Computed properties of Li2ZnBr2Cl2 (Cmm2)

This crystal was derived from Li2HgBr4 (P-42m) by replacing Hg by Zn, then replacing 50% of the Br by Cl in an ordered pattern.

Method
Our DFT code relaxed the cell in r2SCAN, with our DFT code's soft PAW datasets, plane waves to 500 eV, Gaussian smearing of 0.02 eV. That geometry also served for the hybrid HSE06 (our DFT code). A copy was also relaxed with PBEsol (our DFT code).

Computing times, on virtual CPUs of a shared AMD EPYC server
Method | k-points | One run
r2SCAN (our DFT code) | 5×5×5 | 44 s on 1 CPU
PBEsol (our DFT code) | 5×5×5 | 23 s on 1 CPU
r2SCAN+D3(BJ) (our DFT code) | 5×5×5 | 26 s on 1 CPU
HSE06 (our DFT code) | 3×3×3 | 40 s on 1 CPU
DD-r2SCANH+SOC (our DFT code) | 3×3×3 | 3.3 min on 2 CPUs
One run is the wall time to compute the 7-atom cell from scratch, at fixed geometry with those k-points, plus any analysis of its bands, orbitals and charges, which differs between methods. One run of DD-r2SCANH+SOC (our DFT code) leaves out the run for its permittivity.

The formation energy's elemental references include the Br2 molecule.

Structure
The crystal is orthorhombic (Cmm2). Its primitive cell in POSCAR format:
Li2ZnBr2Cl2
1.0
5.7452 -0.0931 0
-0.0931 5.7452 0
0 0 5.3075
Li Cl Br Zn
2 2 2 1
Direct
0 0.5 0.0153
0.5 0 0.0153
0.7295 0.2705 0.2521
0.2705 0.7295 0.2521
0.2437 0.2437 0.7346
0.7563 0.7563 0.7346
0.5 0.5 0.4959

Stability
At 0 K, r2SCAN finds no imaginary vibration at the zone centre.

Properties
Band gap (eV): r2SCAN gives 4.62, HSE06 gives 5.36, PBEsol gives 3.95
Formation energy (eV/atom): r2SCAN gives −1.655, PBEsol gives −1.472
Volume per atom (Å³): r2SCAN gives 25.02, PBEsol gives 24.52
Mean static permittivity: r2SCAN gives 4.9, PBEsol gives 5.1
Bulk modulus (GPa): PBEsol gives 16
Harmonic-mean electron mass (m_e): r2SCAN gives 0.406, PBEsol gives 0.384

In r2SCAN the gap is direct; the valence edge is mainly Br p. The hybrid DD-r2SCANH+SOC in our DFT code disagrees on the band gap, giving 7.13 eV. LDA in the program VASP disagrees on the volume per atom, giving 22.74 Å³.